Magnetic moments of Tm2MnSi3 (P63/mmc)

The starting structure is that of Dy2PdSi3 (P63/mmc), with Dy replaced by Tm, and Pd replaced by Mn.

VASP relaxed the atoms and the lattice in PBE, with PBE PAW potentials (Si, Mn_pv, Tm_3), a 520 eV cutoff, Gaussian smearing of 0.1 eV and 4×4×4 k-points along the computed cell's own vectors. The spins are collinear and spin–orbit coupling is left out, so no moment has an orbital part. An atom's moment is the part within a sphere round it, so the atoms' moments needn't add up to the cell's. In a test, such moments on V to Ni lay typically 0.2 to 0.4 μB from measured ordered moments. In a test, a search of spin orders like the one below ended with antiparallel spins for three in four known antiferromagnets, and with parallel ones for seven in eight ferromagnets.

Computing times, on virtual CPUs of a shared server
Method | k-points | Work | Runs | Total CPU time
PBE (VASP) | 4×4×4 | 1 cell of 24 atoms, relaxed | 8 | 4.2 h
A total includes any relaxation, mostly from another method's geometry, and further runs for band edges, spin states, other properties or references, whose cells and meshes can differ.

The 4f electrons of Tm are frozen in the core, as in Tm³⁺, so no computed moment includes theirs. By Hund's rules the free ion has 7 μB, from spin and orbit together, and a crystal's field can lower that. The PBE formation energy is against the pure elements, each relaxed by the same method, and has no fitted corrections. In a test on known compounds, such values lay typically 0.05 eV per atom from measured enthalpies, and over 0.18 in one case of ten. It doesn't show whether the crystal is stable against other compounds.

The crystal is hexagonal, P63/mmc (No. 194), with a = 8.117 Å, c = 7.669 Å. These and the sites are of the conventional cell, and the computed one has 24 atoms.

Element | Site | Position | Spin moment in PBE, without the 4f electrons of Tm (μB)
Si | 12k | 0.1690, 0.3380, 0.0016 | −0.03
Mn | 4f | 1/3, 2/3, 0.0224 | 2.16
Tm | 6h | 0.5048, 0.0096, 1/4 | −0.13
Tm | 2b | 0, 0, 1/4 | 0.11

Property | Method and value
Net spin moment of the 24-atom cell, without the 4f electrons of Tm | PBE gives 7.85 μB
Formation energy | PBE gives −0.592 eV/atom
Volume | PBE gives 18.23 Å³ per atom

In PBE the state given has parallel spins, and no gap or one of under 0.1 eV. Its spins started with sizes of 4 μB on Mn. The crystal was first relaxed from a start with parallel spins, and two other patterns of signs were then tried at that geometry. The first state is the one given. The nearest other had antiparallel spins that cancel, and lay 61 meV per atom of Mn above it. An order that wasn't tried may lie lower. The relaxation kept the symmetry of the atoms and their starting spins. Any distortions of under 0.02 Å were then averaged out.